Relaxed structures: SrFeSn3

In SrFeSn3, a fraction x of the Fe atoms was replaced by Pt. Every composition used one cell of 10 atoms with 2 of these sites, and the atoms and the lattice relaxed.

SrFeSn3 (Fmm2), spin-polarized, relaxed in PBEsol (VASP):
{"group": "Fmm2", "cell": {"a": 6.721, "b": 6.725, "c": 10.739}, "sites": [["Fe", "4a", 0, 0, 0.335], ["Sn", "4a", 0, 0, 0.5624], ["Sn", "8b", 0.25, 0.25, 0.2554], ["Sr", "4a", 0, 0, 0.0039]]}

SrFeSn3 (Fmm2), spin-polarized, relaxed in BEEF-vdW (VASP) (doubtful):
{"group": "Fmm2", "cell": {"a": 6.918, "b": 6.924, "c": 10.988}, "sites": [["Fe", "4a", 0, 0, 0.6661], ["Sn", "4a", 0, 0, 0.4373], ["Sn", "8b", 0.25, 0.25, 0.2449], ["Sr", "4a", 0, 0, 0.9948]]}

Sr2FePtSn6 (Amm2), relaxed in BEEF-vdW (VASP):
{"group": "Amm2", "cell": {"a": 6.92, "b": 6.89, "c": 11.163}, "sites": [["Fe", "2b", 0.5, 0, 0.8417], ["Pt", "2a", 0, 0, 0.3432], ["Sn", "2a", 0, 0, 0.5795], ["Sn", "2b", 0.5, 0, 0.0623], ["Sn", "8f", 0.2595, 0.2419, 0.7494], ["Sr", "2a", 0, 0, 0.0042], ["Sr", "2b", 0.5, 0, 0.4953]]}

SrPtSn3 (Fmm2), relaxed in PBEsol (VASP):
{"group": "Fmm2", "cell": {"a": 6.815, "b": 6.846, "c": 11.055}, "sites": [["Pt", "4a", 0, 0, 0.6535], ["Sn", "4a", 0, 0, 0.4198], ["Sn", "8b", 0.25, 0.25, 0.2553], ["Sr", "4a", 0, 0, 0.004]]}

SrPtSn3 (Fmm2), relaxed in BEEF-vdW (VASP):
{"group": "Fmm2", "cell": {"a": 6.962, "b": 6.996, "c": 11.371}, "sites": [["Pt", "4a", 0, 0, 0.6518], ["Sn", "4a", 0, 0, 0.4193], ["Sn", "8b", 0.25, 0.25, 0.2554], ["Sr", "4a", 0, 0, 0.0061]]}
